Crystal record: Cs2MnH5F (I4mm)

Cs2MnH5F was derived from Cs2CrF6 (Fm-3m) by replacing Cr by Mn, then replacing 83.3% of the F by H in an ordered pattern.

Method
The geometry is from PBEsol (Quantum ESPRESSO, 45 Ry cutoff) under symmetry constraints. Single-point runs followed with the hybrid HSE06 (VASP), r2SCAN (GPAW) and revPBE (GPAW).

Computing times, on virtual CPUs of a shared server
Method | k-points | One run
PBEsol (Quantum ESPRESSO) | 5×5×5 | not given
revPBE (GPAW) | 5×5×5 | 2.3 min on 2 CPUs
r2SCAN (GPAW) | 5×5×5 | 5.6 min on 4 CPUs
HSE06 (VASP) | 3×3×3 | not given
One run is the wall time to compute the 9-atom cell from scratch, at fixed geometry with those k-points, plus any analysis of its bands, orbitals and charges, which differs between methods.

The HSE06 k-mesh misses a band edge, which was reached by a step of 0.18 eV along the PBEsol bands. The formation energy's elemental references include antiferromagnetic fcc Mn. The spins were started parallel, and another order may lie lower.

Properties
Property | PBEsol | HSE06 | r2SCAN | revPBE
Band gap (eV) | 1.69 | 4.00 | 2.89 | 2.00
Formation energy (eV/atom) | −0.601 | n/a | n/a | n/a
Spin moment per atom (μB) | 0.33 | 0.33 | 0.33 | 0.33
Volume per atom (Å³) | 18.80 | n/a | n/a | n/a
Harmonic-mean electron mass (m_e) | 2.943 | n/a | n/a | 3.332

In PBEsol the valence edge is mainly Mn d and H s; the conduction edge is mainly Mn d. Local-orbital PBE in the program CP2K disagrees on the volume per atom, giving 20.98 Å³.

Structure
The crystal is tetragonal, I4mm (No. 107), with a = 6.133 Å, c = 9.000 Å. Its sites are F 2a (0, 0, 0.777); H 8c (0.186, 0.186, 0.017), 2a (0, 0, 0.162); Mn 2a (0, 0, 0.987); Cs 4b (0, 1/2, 0.252). Mn has 1 F at 1.88 and 5 H at 1.58 to 1.64 Å.